Relaxed structures: AlGa2N3

The amount of O in AlGa2N3 was varied, by putting it in place of one N atom (next to 2 Al and 2 Ga) in cells of 36 and 12 atoms. In each cell the atoms and the lattice relaxed.

O substituting for N (next to 2 Al and 2 Ga) in AlGa2N3 (Cmc21), 5.56% O, relaxed in PBEsol (VASP):
36
Lattice="5.4886 0 -5.1581 2.7342 -4.7544 5.1474 -2.7342 -4.7544 -5.1474" pbc="T T T"
N 3.606 -6.339 -8.422
N 0.946 -4.788 -8.336
N 3.687 -3.13 -8.34
O 4.703 -1.585 -5.914
N 4.555 -7.883 -5.778
N 1.876 -6.339 -5.829
N -0.939 -4.79 -5.766
N 4.555 -4.795 -5.778
N 1.814 -3.131 -5.772
Al 3.648 -6.339 -5.159
Ga 0.92 -4.766 -5.157
Ga 3.635 -3.218 -5.129
N 3.613 -6.339 -3.257
N 0.884 -1.585 -3.255
N 0.935 -7.885 -3.194
N 0.935 -4.793 -3.194
N 6.421 -4.794 -3.193
N 3.68 -3.136 -3.188
Ga 4.567 -7.908 -2.582
Al 1.841 -6.339 -2.579
Ga -0.919 -4.766 -2.583
Ga 4.567 -4.77 -2.582
Ga 1.82 -3.167 -2.579
Al 4.577 -1.585 -2.583
N 1.875 -6.339 -0.672
N 4.548 -4.793 -0.624
N 1.796 -3.134 -0.619
Ga 0.919 -7.913 -0.005
Al 3.652 -6.339 -0.009
Ga 0.919 -4.765 -0.005
Ga 6.369 -4.706 0.018
Ga 3.654 -3.158 -0.01
Al 0.936 -1.585 -0.002
Al 1.848 -6.339 2.509
Ga 4.554 -4.757 2.569
Ga 1.815 -3.158 2.565

O substituting for N (next to 2 Al and 2 Ga) in AlGa2N3 (Cmc21), 16.7% O, spin-polarized, relaxed in PBEsol (VASP):
12
Lattice="0.0346 0 -5.1885 -5.5535 0 0.0367 -2.7768 4.7317 0.0183" pbc="T T T"
Ga -4.671 1.61 -5.122
Ga -4.671 4.699 -5.122
N -1.878 3.154 -3.291
N -4.602 1.611 -3.147
N -4.602 4.697 -3.147
Ga -0.92 1.584 -2.57
Al -3.651 3.154 -2.635
Ga -6.473 4.725 -2.534
O -3.446 3.154 -0.796
N -3.767 0.016 -0.592
N -0.991 1.561 -0.611
Al -7.334 3.154 0.042

O substituting for N (next to 2 Al and 2 Ga) in AlGa2N3 (Cmc21), 16.7% O, spin-polarized, relaxed in r2SCAN (VASP):
12
Lattice="0.037 0 -5.19 -5.5775 0 0.0391 -2.7888 4.6922 0.0195" pbc="T T T"
Ga -4.711 1.642 -5.11
Ga -4.711 4.614 -5.11
N -1.888 3.128 -3.309
N -4.622 1.602 -3.131
N -4.622 4.654 -3.131
Ga -0.923 1.571 -2.565
Al -3.651 3.128 -2.637
Ga -6.5 4.685 -2.526
O -3.401 3.128 -0.833
N -3.8 0.04 -0.587
N -1.012 1.525 -0.606
Al -7.355 3.128 0.035
